Relaxed structures: Ge2SiC

Hydrostatic pressure was applied to Ge2SiC. The atoms and the lattice relaxed at each pressure.

Ge2SiC (Pmm2), unstable to distortion according to a learned potential, relaxed in PBEsol (VASP):
{"group": "Pmm2", "cell": {"a": 3.535, "b": 3.606, "c": 15.597}, "sites": [["C", "1a", 0, 0, 0.4931], ["C", "1a", 0, 0, 0.8209], ["C", "1b", 0, 0.5, 0.439], ["Ge", "1b", 0, 0.5, 0.0816], ["Ge", "1b", 0, 0.5, 0.752], ["Ge", "1c", 0.5, 0, 0.2716], ["Ge", "1c", 0.5, 0, 0.5606], ["Ge", "1c", 0.5, 0, 0.8902], ["Ge", "1d", 0.5, 0.5, 0.373], ["Si", "1a", 0, 0, 0.1769], ["Si", "1d", 0.5, 0.5, 0.655], ["Si", "1d", 0.5, 0.5, 0.9861]]}

Ge2SiC (Pmm2), at 2.5 GPa, relaxed in PBEsol (VASP):
{"group": "Pmm2", "cell": {"a": 3.514, "b": 3.568, "c": 15.501}, "sites": [["C", "1a", 0, 0, 0.4929], ["C", "1a", 0, 0, 0.8209], ["C", "1b", 0, 0.5, 0.4393], ["Ge", "1b", 0, 0.5, 0.0814], ["Ge", "1b", 0, 0.5, 0.7519], ["Ge", "1c", 0.5, 0, 0.2716], ["Ge", "1c", 0.5, 0, 0.5603], ["Ge", "1c", 0.5, 0, 0.8899], ["Ge", "1d", 0.5, 0.5, 0.3734], ["Si", "1a", 0, 0, 0.1771], ["Si", "1d", 0.5, 0.5, 0.6551], ["Si", "1d", 0.5, 0.5, 0.9862]]}

Ge2SiC (Pmm2), at 5 GPa, relaxed in PBEsol (VASP):
{"group": "Pmm2", "cell": {"a": 3.494, "b": 3.534, "c": 15.415}, "sites": [["C", "1a", 0, 0, 0.4927], ["C", "1a", 0, 0, 0.8208], ["C", "1b", 0, 0.5, 0.4395], ["Ge", "1b", 0, 0.5, 0.0813], ["Ge", "1b", 0, 0.5, 0.7519], ["Ge", "1c", 0.5, 0, 0.2717], ["Ge", "1c", 0.5, 0, 0.5601], ["Ge", "1c", 0.5, 0, 0.8896], ["Ge", "1d", 0.5, 0.5, 0.3737], ["Si", "1a", 0, 0, 0.1773], ["Si", "1d", 0.5, 0.5, 0.6552], ["Si", "1d", 0.5, 0.5, 0.9863]]}

Ge2SiC (Pmm2), at 7.5 GPa, relaxed in PBEsol (VASP):
{"group": "Pmm2", "cell": {"a": 3.475, "b": 3.504, "c": 15.337}, "sites": [["C", "1a", 0, 0, 0.4925], ["C", "1a", 0, 0, 0.8208], ["C", "1b", 0, 0.5, 0.4397], ["Ge", "1b", 0, 0.5, 0.0812], ["Ge", "1b", 0, 0.5, 0.7519], ["Ge", "1c", 0.5, 0, 0.2717], ["Ge", "1c", 0.5, 0, 0.5598], ["Ge", "1c", 0.5, 0, 0.8893], ["Ge", "1d", 0.5, 0.5, 0.374], ["Si", "1a", 0, 0, 0.1774], ["Si", "1d", 0.5, 0.5, 0.6553], ["Si", "1d", 0.5, 0.5, 0.9863]]}
